Relaxed structures: TiMo2SiC4

Films of TiMo2SiC4 with (11-20) faces were cut to different thicknesses. Each has the bulk's composition, and bare surfaces. Indices refer to the conventional cell of the ordered crystal (P3m1). The in-plane lattice was held at the bulk's, and all atoms relaxed.

TiMo2SiC4 (P3m1), relaxed in r2SCAN:
{"group": "P3m1", "cell": {"a": 3.31, "c": 10.36}, "sites": [["C", "1a", 0, 0, 0.7409], ["C", "1b", "1/3", "2/3", 0.0063], ["C", "1b", "1/3", "2/3", 0.5028], ["C", "1c", "2/3", "1/3", 0.2331], ["Mo", "1b", "1/3", "2/3", 0.2049], ["Mo", "1c", "2/3", "1/3", 0.4275], ["Si", "1b", "1/3", "2/3", 0.6921], ["Ti", "1a", 0, 0, 0.9444]]}

TiMo2SiC4 (P3m1), relaxed in PBEsol:
{"group": "P3m1", "cell": {"a": 3.303, "c": 10.245}, "sites": [["C", "1a", 0, 0, 0.7414], ["C", "1b", "1/3", "2/3", 0.0066], ["C", "1b", "1/3", "2/3", 0.5013], ["C", "1c", "2/3", "1/3", 0.2311], ["Mo", "1b", "1/3", "2/3", 0.2059], ["Mo", "1c", "2/3", "1/3", 0.4268], ["Si", "1b", "1/3", "2/3", 0.6934], ["Ti", "1a", 0, 0, 0.9456]]}

The (11-20) surface of TiMo2SiC4 (P3m1), 5.0 Å film, relaxed in r2SCAN:
24
Lattice="10.3541 0 0 0 5.7352 0 0 0 16.3065" pbc="T T F"
C 7.697 4.683 6.339
C 10.349 1.001 6.403
Ti 0.646 2.859 6.445
C 5.111 0.893 6.543
C 2.536 2.801 6.646
Mo 8.524 0.707 6.812
Si 3.341 1.207 6.878
Mo 5.888 4.875 6.892
Ti 0.574 0.069 8.153
Mo 5.866 1.865 8.153
C 7.814 2.118 8.153
C 4.863 3.566 8.153
C 0.124 3.782 8.153
Si 3.006 3.813 8.153
Mo 8.499 4.097 8.153
C 2.667 5.724 8.153
Si 3.341 1.207 9.428
Mo 5.888 4.875 9.415
Mo 8.524 0.707 9.494
C 2.536 2.801 9.661
C 5.111 0.893 9.763
C 10.349 1.001 9.904
Ti 0.646 2.859 9.861
C 7.697 4.683 9.967

The (11-20) surface of TiMo2SiC4 (P3m1), 5.0 Å film, relaxed in PBEsol:
24
Lattice="10.2411 0 0 0 5.7218 0 0 0 16.3065" pbc="T T F"
C 10.003 1.075 6.447
C 5.231 0.845 6.453
Mo 8.101 0.937 6.481
Ti 0.571 2.903 6.493
C 7.839 4.716 6.486
C 2.451 2.682 6.677
Si 3.455 1.174 6.928
Mo 5.899 4.798 6.899
Ti 0.589 0.256 8.153
Mo 5.828 1.824 8.153
C 7.873 1.881 8.153
C 4.837 3.532 8.153
Si 2.944 3.77 8.153
Mo 8.332 3.79 8.153
C 0.111 3.967 8.153
C 2.657 5.663 8.153
Si 3.455 1.174 9.378
Mo 5.899 4.798 9.407
C 2.451 2.682 9.63
Mo 8.101 0.937 9.825
Ti 0.571 2.903 9.813
C 7.839 4.716 9.821
C 5.231 0.845 9.853
C 10.003 1.075 9.86

The (11-20) surface of TiMo2SiC4 (P3m1), 6.6 Å film, relaxed in r2SCAN:
32
Lattice="10.3541 0 0 0 5.7352 0 0 0 17.9598" pbc="T T F"
C 7.696 4.698 6.278
C 10.345 0.958 6.368
Ti 0.617 2.852 6.462
Mo 8.489 0.754 6.611
C 5.124 0.984 6.639
C 2.506 2.721 6.82
Mo 5.882 4.943 6.814
Si 3.34 1.144 6.957
Ti 0.55 0.05 8.108
C 7.981 1.955 8.08
C 0.036 3.828 8.089
Mo 8.333 3.95 8.106
Mo 5.96 1.885 8.247
C 5.012 3.745 8.173
Si 3.108 3.815 8.178
C 2.635 5.688 8.167
Mo 5.96 4.752 9.713
Si 3.108 0.947 9.782
C 5.012 0.878 9.787
C 2.635 2.82 9.792
C 0.036 0.961 9.871
Mo 8.333 1.082 9.854
Ti 0.55 2.917 9.852
C 7.981 4.822 9.88
Si 3.34 4.012 11.003
Mo 5.882 2.075 11.146
C 2.506 5.589 11.14
Mo 8.489 3.622 11.349
C 5.124 3.852 11.32
Ti 0.617 5.72 11.498
C 10.345 3.825 11.592
C 7.696 1.831 11.682

The (11-20) surface of TiMo2SiC4 (P3m1), 6.6 Å film, relaxed in PBEsol:
32
Lattice="10.2411 0 0 0 5.7218 0 0 0 17.9598" pbc="T T F"
C 7.619 4.654 6.268
C 10.219 0.956 6.363
Ti 0.574 2.855 6.466
Mo 8.368 0.741 6.623
C 5.114 0.97 6.628
C 2.463 2.715 6.815
Mo 5.827 4.902 6.832
Si 3.328 1.153 6.97
Ti 0.532 0.077 8.108
C 7.911 1.967 8.078
C 0.053 3.84 8.095
Mo 8.252 3.95 8.117
Mo 5.904 1.883 8.244
C 4.956 3.715 8.199
Si 3.045 3.812 8.183
C 2.602 5.679 8.165
Mo 5.904 4.744 9.716
C 4.956 0.854 9.76
Si 3.045 0.951 9.776
Mo 8.252 1.089 9.843
C 2.602 2.819 9.795
C 0.053 0.979 9.865
Ti 0.532 2.938 9.851
C 7.911 4.828 9.881
Si 3.328 4.014 10.99
Mo 5.827 2.041 11.127
C 2.463 5.576 11.144
Mo 8.368 3.601 11.337
C 5.114 3.831 11.332
Ti 0.574 5.715 11.494
C 10.219 3.817 11.596
C 7.619 1.793 11.692

The (11-20) surface of TiMo2SiC4 (P3m1), 8.3 Å film, relaxed in r2SCAN:
40
Lattice="10.3541 0 0 0 5.7352 0 0 0 19.613" pbc="T T F"
C 7.628 4.743 6.22
C 0.015 0.94 6.352
Ti 0.629 2.839 6.469
Mo 8.513 0.738 6.642
C 5.066 0.989 6.639
Mo 5.828 4.944 6.795
C 2.514 2.758 6.88
Si 3.302 1.163 7.011
Mo 8.281 3.924 8.016
Ti 0.559 0.021 8.096
C 7.95 1.96 8.058
C 10.342 3.809 8.076
Mo 5.945 1.881 8.193
C 5.104 3.77 8.239
C 2.66 5.68 8.246
Si 3.16 3.813 8.256
C 0.032 0.941 9.807
Mo 8.314 0.948 9.807
Si 3.147 0.96 9.807
C 5.101 0.976 9.807
Ti 0.557 2.881 9.807
C 2.653 2.863 9.807
C 8.063 4.733 9.807
Mo 6 4.815 9.807
Mo 5.945 1.881 11.42
Si 3.16 3.813 11.357
C 5.104 3.77 11.374
C 2.66 5.68 11.367
Ti 0.559 0.021 11.517
C 10.342 3.809 11.537
C 7.95 1.96 11.555
Mo 8.281 3.924 11.597
Si 3.302 1.163 12.602
C 2.514 2.758 12.734
Mo 5.828 4.944 12.818
Mo 8.513 0.738 12.971
C 5.066 0.989 12.974
Ti 0.629 2.839 13.144
C 0.015 0.94 13.261
C 7.628 4.743 13.393

The (11-20) surface of TiMo2SiC4 (P3m1), 8.3 Å film, relaxed in PBEsol:
40
Lattice="10.2411 0 0 0 5.7218 0 0 0 19.613" pbc="T T F"
C 7.552 4.712 6.204
C 0.009 0.931 6.352
Ti 0.59 2.835 6.474
C 5.05 0.987 6.639
Mo 8.397 0.73 6.651
Mo 5.77 4.916 6.81
C 2.476 2.758 6.873
Si 3.281 1.17 7.024
Mo 8.185 3.919 8.019
Ti 0.545 0.034 8.095
C 7.888 1.961 8.072
C 10.232 3.81 8.079
Mo 5.894 1.878 8.207
C 2.626 5.67 8.248
C 5.054 3.75 8.261
Si 3.107 3.811 8.258
C 0.04 0.942 9.807
Mo 8.234 0.945 9.807
Si 3.094 0.965 9.807
C 5.056 0.958 9.807
Ti 0.53 2.884 9.807
C 2.607 2.855 9.807
C 7.988 4.721 9.807
Mo 5.939 4.794 9.807
Mo 5.894 1.878 11.406
C 5.054 3.75 11.353
Si 3.107 3.811 11.355
C 2.626 5.67 11.365
Ti 0.545 0.034 11.518
C 7.888 1.961 11.541
C 10.232 3.81 11.534
Mo 8.185 3.919 11.594
Si 3.281 1.17 12.589
C 2.476 2.758 12.74
Mo 5.77 4.916 12.803
Mo 8.397 0.73 12.963
C 5.05 0.987 12.974
Ti 0.59 2.835 13.139
C 0.009 0.931 13.261
C 7.552 4.712 13.409
